Crystal record: Sc2Mn2Os3B4 (Pbam)

The starting structure is that of Sc2Os5B4 (Pbam), with the Os on one of its sites replaced by Mn.

Method
VASP relaxed the atoms and the lattice in PBE, with PBE PAW potentials (B, Sc_sv, Mn_pv, Os), a 520 eV cutoff, Gaussian smearing of 0.1 eV and 3×3×9 k-points along the computed cell's own vectors. The spins are collinear and spin–orbit coupling is left out, so no moment has an orbital part. An atom's moment is the part within a sphere round it, so the atoms' moments needn't add up to the cell's. In a test, a search of spin orders like the one below ended with antiparallel spins for three in four known antiferromagnets, and with parallel ones for seven in eight ferromagnets.

Computing times, on virtual CPUs of a shared server
Method | k-points | Work | Runs | Total CPU time
PBE (VASP) | 3×3×9 | 1 cell of 22 atoms, relaxed | 5 | 2.5 h
A total includes any relaxation, mostly from another method's geometry, and further runs for band edges, spin states, other properties or references, whose cells and meshes can differ.

The PBE formation energy is against the pure elements, each relaxed by the same method, and has no fitted corrections. In a test on known compounds, such values lay typically 0.05 eV per atom from measured enthalpies, and over 0.18 in one case of ten. It doesn't show whether the crystal is stable against other compounds.

Structure
The crystal is orthorhombic, Pbam (No. 55), with a = 8.394 Å, b = 9.787 Å, c = 2.992 Å. These and the sites are of the conventional cell, and the computed one has 22 atoms.

Element | Site | Position | Spin moment in PBE (μB)
B | 4h | 0.1463, 0.3917, 1/2 | −0.01
B | 4h | 0.0365, 0.0971, 1/2 | −0.01
Sc | 4h | 0.3379, 0.1865, 1/2 | −0.04
Mn | 4g | 0.0939, 0.2402, 0 | 0.46
Os | 4g | 0.3414, 0.4538, 0 | 0.01
Os | 2c | 0, 1/2, 0 | 0.08

Results
Net spin moment of the 22-atom cell: PBE gives 1.77 μB
Formation energy: PBE gives −0.460 eV/atom
Volume: PBE gives 11.17 Å³ per atom

In PBE the state given has parallel spins, and no gap or one of under 0.1 eV. Its spins started with sizes of 4 μB on Mn. The crystal was first relaxed from a start with parallel spins, and two other patterns of signs were then tried at that geometry. The first state is the one given. The nearest other had antiparallel spins that cancel, and lay within 1 meV per atom of Mn of it, above or below. So small a difference leaves the true order open. The relaxation kept the symmetry of the atoms and their starting spins. Any distortions of under 0.02 Å were then averaged out.